Ta3Ge2Sn (P3m1)

Ta3Ge2Sn was built from Si3Ge2Sn (P3m1; itself made from Ge by substitution) by replacing Si by Ta.

How was it computed?
We optimised the atoms and lattice with plane-wave r2SCAN in our DFT code, keeping the symmetry. For comparison we relaxed it with PBEsol (our DFT code) and the machine-learned potential PET-OMat-S.

Computing times, on virtual CPUs of a shared AMD EPYC server
Method | k-points | One run
r2SCAN (our DFT code) | 8×8×2 | 67 s on 1 CPU
PBEsol (our DFT code) | 8×8×2 | 39 s on 1 CPU
HLE17 (VASP) | 8×8×2 | not given
r2SCAN+SOC (our DFT code) | 8×8×2 | 1.7 min on 2 CPUs
HSE06 (VASP) | 4×4×1 | not given
HSE12 (VASP) | 4×4×1 | not given
PET-OMat-S | n/a | under 1 s on 1 CPU
One run is the wall time to compute the 12-atom cell from scratch, at fixed geometry with those k-points, plus any analysis of its bands, orbitals and charges, which differs between methods.

An atom moved by 1.3 Å as the cell relaxed, so its bonds may not be those that it was built with. The cell's proportions changed by 43% as it relaxed. A machine-learned potential finds that this structure, once disturbed, distorts and gains at least 379 meV per atom. The density of states is a broadened average over interpolated bands, and can be 20% or more from the value at the Fermi level itself.

Where are the atoms?
The crystal is trigonal, P3m1 (No. 156), with a = 4.384 Å, c = 15.241 Å. Its sites are Ta 1b (1/3, 2/3, 0.2443), 1c (2/3, 1/3, 0.1565), 1c (2/3, 1/3, 0.3710), 1a (0, 0, 0.2893), 1b (1/3, 2/3, 0.7500), 1a (0, 0, 0.8269); Ge 1a (0, 0, 0.0044), 1b (1/3, 2/3, 0.0719), 1a (0, 0, 0.4608), 1c (2/3, 1/3, 0.8573); Sn 1b (1/3, 2/3, 0.5464), 1c (2/3, 1/3, 0.6714).

What does the calculation predict?
Property | r2SCAN | PBEsol | PET-OMat-S
Formation energy (eV/atom) | 0.447 | 0.401 | 0.406
Volume per atom (Å³) | 21.14 | 20.56 | 21.51
Density of states within 0.4 eV of E_F (states/eV per atom) | 0.61 | 0.73 | n/a
Highest phonon at Γ (cm⁻¹) | 234 | 221 | 216

It has no band gap in r2SCAN, and the states at the Fermi level are mainly Ta d.

What is known of its stability?
At 0 K, r2SCAN finds a vibration that is very soft or unstable. In r2SCAN it is unstable against its elements.